Magnetic moments of Ag2CrNiO4 (C2/c)

The starting structure is that of Li2VCrO4 (C2/c), with V replaced by Ni, and Li replaced by Ag.

VASP relaxed the atoms and the lattice in PBE+U, with PBE PAW potentials (O, Cr_pv, Ni_pv, Ag), a 520 eV cutoff, Gaussian smearing of 0.05 eV, U = 3.7 eV on Cr d, U = 6.2 eV on Ni d and 4×4×5 k-points along the computed cell's own vectors. r2SCAN was run once at that geometry, with no U, from the same starting spins. Its potential for Cr has the 3p shell in the core. The spins are collinear and spin–orbit coupling is left out, so no moment has an orbital part. An atom's moment is the part within a sphere round it, so the atoms' moments needn't add up to the cell's. In a test, such moments on V to Ni lay typically 0.2 to 0.4 μB from measured ordered moments. In a test, a search of spin orders like the one below ended with antiparallel spins for three in four known antiferromagnets, and with parallel ones for seven in eight ferromagnets.

Computing times, on virtual CPUs of a shared server
Method | k-points | Work | Runs | Total CPU time
PBE+U (VASP) | 4×4×5 | 1 cell of 16 atoms, relaxed | 11 | 5.7 h
r2SCAN (VASP) | 4×4×5 | 1 cell of 16 atoms, fixed geometry | 1 | 40 min
A total includes any relaxation, mostly from another method's geometry, and further runs for band edges, spin states, other properties or references, whose cells and meshes can differ.

The atoms moved far, or the cell changed much in shape, as it relaxed. So its bonds may not be those of the starting structure. In a metal, r2SCAN tends to overstate moments. The PBE+U formation energy is against the pure elements, each relaxed by the same method but with no U on Cr or Ni. It includes the fitted corrections of Wang et al. (2021) that the Materials Project uses: −0.687 eV for each O, −1.999 eV for each Cr and −2.541 eV for each Ni. In a test on known compounds, such values lay typically 0.05 eV per atom from measured enthalpies, and over 0.18 in one case of ten. It doesn't show whether the crystal is stable against other compounds.

The crystal is monoclinic, C2/c (No. 15), with a = 12.809 Å, b = 6.083 Å, c = 5.249 Å, β = 106.0°. These and the sites are of the conventional cell, and the computed one has 16 atoms.

Element | Site | Position | Spin moment in PBE+U (μB) | Spin moment in r2SCAN (μB)
O | 8f | 0.0823, 0.6283, 0.1386 | −0.11 | −0.03
O | 8f | 0.0826, 0.1196, 0.1376 | −0.08 | −0.02
Cr | 4e | 0, 0.1270, 3/4 | 2.90 | 2.77
Ni | 4e | 0, 0.3743, 1/4 | 1.62 | 1.29
Ag | 8f | 0.2506, 0.1251, 0.2489 | −0.09 | −0.04

Net spin moment of the 16-atom cell: PBE+U gives 8.00 μB, r2SCAN gives 8.00 μB
Formation energy: PBE+U gives −1.264 eV/atom
Volume: PBE+U gives 12.28 Å³ per atom

In PBE+U the state given has parallel spins, and no gap or one of under 0.1 eV. Its spins started with sizes of 4 μB on Cr and 1 μB on Ni. The crystal was first relaxed from a start with parallel spins, and two other patterns of signs were then tried at that geometry. The first state is the one given. The nearest other had antiparallel spins that cancel, and lay 32 meV per atom of Cr or Ni above it. An order that wasn't tried may lie lower. The relaxation kept the symmetry of the atoms and their starting spins. Any distortions of under 0.02 Å were then averaged out.